Relaxed structures: HfS2

Sheets with different numbers of (0001) layers were taken from layered HfS2, stacked as in the bulk. Each sheet stands free in vacuum, and its atoms and in-plane lattice relaxed.

HfS2 (P-3m1), relaxed in PBE+D3(BJ) (GPAW):
{"group": "P-3m1", "cell": {"a": 3.605, "c": 5.746}, "sites": [["Hf", "1a", 0, 0, 0], ["S", "2d", "1/3", "2/3", 0.2537]]}

A sheet of HfS2 (P-3m1), 1 layer, relaxed in PBE+D3(BJ) (GPAW):
3
Lattice="3.6162 0 0 -1.8081 3.1317 0 0 0 15.9117" pbc="T T F"
S 1.808 1.044 6.497
Hf 0 0 7.956
S 0 2.088 9.414

A sheet of HfS2 (P-3m1), 1 layer, relaxed in LDA (our DFT code):
3
Lattice="3.5656 0 0 -1.7828 3.0879 0 0 0 15.9117" pbc="T T F"
S 1.783 1.029 6.519
Hf 0 0 7.956
S 0 2.059 9.393

A sheet of HfS2 (P-3m1), 1 layer, relaxed in r2SCAN+rVV10 (our DFT code):
3
Lattice="3.634 0 0 -1.817 3.1471 0 0 0 15.9117" pbc="T T F"
S 1.817 1.049 6.519
Hf 0 0 7.956
S 0 2.098 9.393

A sheet of HfS2 (P-3m1), 2 layers, relaxed in PBE+D3(BJ) (GPAW):
6
Lattice="3.6105 0 0 -1.8052 3.1268 0 0 0 21.6781" pbc="T T F"
S 1.805 1.042 6.481
Hf 0 0 7.942
S 0 2.085 9.4
S 1.805 1.042 12.278
Hf 0 0 13.736
S 0 2.085 15.197

A sheet of HfS2 (P-3m1), 2 layers, relaxed in LDA (our DFT code):
6
Lattice="3.5615 0 0 -1.7807 3.0843 0 0 0 21.6781" pbc="T T F"
S 1.781 1.028 6.561
Hf 0 0 8
S 0 2.056 9.443
S 1.781 1.028 12.235
Hf 0 0 13.678
S 0 2.056 15.117

A sheet of HfS2 (P-3m1), 2 layers, relaxed in r2SCAN+rVV10 (our DFT code):
6
Lattice="3.6323 0 0 -1.8161 3.1456 0 0 0 21.6781" pbc="T T F"
S 1.816 1.049 6.451
Hf 0 0 7.889
S 0 2.097 9.327
S 1.816 1.049 12.352
Hf 0 0 13.789
S 0 2.097 15.227

A sheet of HfS2 (P-3m1), 4 layers, relaxed in PBE+D3(BJ) (GPAW):
12
Lattice="3.6082 0 0 -1.8041 3.1248 0 0 0 33.211" pbc="T T F"
S 1.804 1.042 6.505
Hf 0 0 7.967
S 0 2.083 9.426
S 1.804 1.042 12.274
Hf 0 0 13.732
S 0 2.083 15.189
S 1.804 1.042 18.022
Hf 0 0 19.479
S 0 2.083 20.936
S 1.804 1.042 23.785
Hf 0 0 25.244
S 0 2.083 26.706

A sheet of HfS2 (P-3m1), 4 layers, relaxed in LDA (our DFT code):
12
Lattice="3.5593 0 0 -1.7796 3.0824 0 0 0 33.211" pbc="T T F"
S 1.78 1.027 6.641
Hf 0 0 8.08
S 0 2.055 9.525
S 1.78 1.027 12.319
Hf 0 0 13.764
S 0 2.055 15.208
S 1.78 1.027 18.003
Hf 0 0 19.447
S 0 2.055 20.892
S 1.78 1.027 23.686
Hf 0 0 25.131
S 0 2.055 26.57

A sheet of HfS2 (P-3m1), 4 layers, relaxed in r2SCAN+rVV10 (our DFT code):
12
Lattice="3.6315 0 0 -1.8158 3.145 0 0 0 33.211" pbc="T T F"
S 1.816 1.048 6.334
Hf 0 0 7.772
S 0 2.097 9.21
S 1.816 1.048 12.227
Hf 0 0 13.664
S 0 2.097 15.102
S 1.816 1.048 18.109
Hf 0 0 19.547
S 0 2.097 20.984
S 1.816 1.048 24.001
Hf 0 0 25.439
S 0 2.097 26.877
